Relaxed structures: Mg3Y2Co2

Films of Mg3Y2Co2 with (100) faces were cut to different thicknesses. Each has the bulk's composition, and bare surfaces. Indices refer to the conventional cell of the ordered crystal (Cmmm). The in-plane lattice was held at the bulk's, and all atoms relaxed.

The (100) surface of Mg3Y2Co2 (Cmmm), 3.7 Å film, spin-polarized, relaxed in PBEsol:
14
Lattice="3.7672 0 0 0 20.9444 0 0 0 14.8622" pbc="T T F"
Y 0 6.633 6.45
Mg 0 10.472 6.496
Y 0 14.311 6.45
Mg 1.884 1.764 6.588
Mg 1.884 19.181 6.588
Co 1.884 4.429 6.709
Co 1.884 16.515 6.709
Co 1.884 6.043 8.153
Co 1.884 14.901 8.153
Mg 1.884 8.709 8.274
Mg 1.884 12.236 8.274
Mg 0 0 8.366
Y 0 3.839 8.412
Y 0 17.105 8.412

The (100) surface of Mg3Y2Co2 (Cmmm), 5.6 Å film, relaxed in PBEsol:
21
Lattice="3.7672 0 0 0 20.9444 0 0 0 16.7245" pbc="T T F"
Mg 1.884 1.79 6.31
Mg 1.884 19.155 6.31
Y 0 6.423 6.514
Y 0 14.521 6.514
Co 1.884 4.482 6.74
Mg 0 10.472 6.698
Co 1.884 16.463 6.74
Mg 0 0 8.362
Y 0 3.518 8.362
Co 1.884 5.989 8.362
Mg 1.884 8.559 8.362
Mg 1.884 12.385 8.362
Co 1.884 14.956 8.362
Y 0 17.427 8.362
Co 1.884 4.482 9.985
Mg 0 10.472 10.027
Co 1.884 16.463 9.985
Y 0 6.423 10.21
Y 0 14.521 10.21
Mg 1.884 1.79 10.414
Mg 1.884 19.155 10.414

The (100) surface of Mg3Y2Co2 (Cmmm), 7.4 Å film, relaxed in PBEsol:
28
Lattice="3.7672 0 0 0 20.9444 0 0 0 18.5867" pbc="T T F"
Mg 1.884 1.717 6.526
Y 0 6.347 6.455
Y 0 14.598 6.455
Mg 1.884 19.228 6.526
Mg 0 10.472 6.553
Co 1.884 4.396 6.706
Co 1.884 16.548 6.706
Mg 1.884 8.584 8.093
Mg 1.884 12.36 8.093
Y 0 3.596 8.449
Co 1.884 5.865 8.352
Co 1.884 15.08 8.352
Y 0 17.349 8.449
Mg 0 0 8.605
Mg 0 10.472 9.981
Y 0 6.877 10.138
Y 0 14.068 10.138
Co 1.884 4.607 10.235
Co 1.884 16.337 10.235
Mg 1.884 1.888 10.493
Mg 1.884 19.057 10.493
Co 1.884 6.076 11.88
Co 1.884 14.869 11.88
Mg 0 0 12.033
Y 0 4.126 12.132
Mg 1.884 8.756 12.06
Mg 1.884 12.189 12.06
Y 0 16.819 12.132

The (100) surface of Mg3Y2Co2 (Cmmm), 9.3 Å film, relaxed in PBEsol:
35
Lattice="3.7672 0 0 0 20.9444 0 0 0 20.4489" pbc="T T F"
Mg 1.884 1.83 6.417
Mg 1.884 19.115 6.417
Y 0 6.516 6.521
Y 0 14.428 6.521
Co 1.884 4.523 6.677
Mg 0 10.472 6.699
Co 1.884 16.422 6.677
Mg 0 0 8.294
Mg 1.884 8.649 8.319
Mg 1.884 12.295 8.319
Y 0 3.657 8.371
Co 1.884 5.95 8.356
Co 1.884 14.995 8.356
Y 0 17.288 8.371
Mg 1.884 1.698 10.224
Co 1.884 4.643 10.224
Y 0 6.751 10.224
Mg 0 10.472 10.224
Y 0 14.194 10.224
Co 1.884 16.301 10.224
Mg 1.884 19.246 10.224
Y 0 3.657 12.078
Co 1.884 5.95 12.093
Mg 1.884 8.649 12.13
Mg 1.884 12.295 12.13
Co 1.884 14.995 12.093
Y 0 17.288 12.078
Mg 0 0 12.155
Mg 0 10.472 13.75
Co 1.884 4.523 13.772
Co 1.884 16.422 13.772
Y 0 6.516 13.928
Y 0 14.428 13.928
Mg 1.884 1.83 14.032
Mg 1.884 19.115 14.032
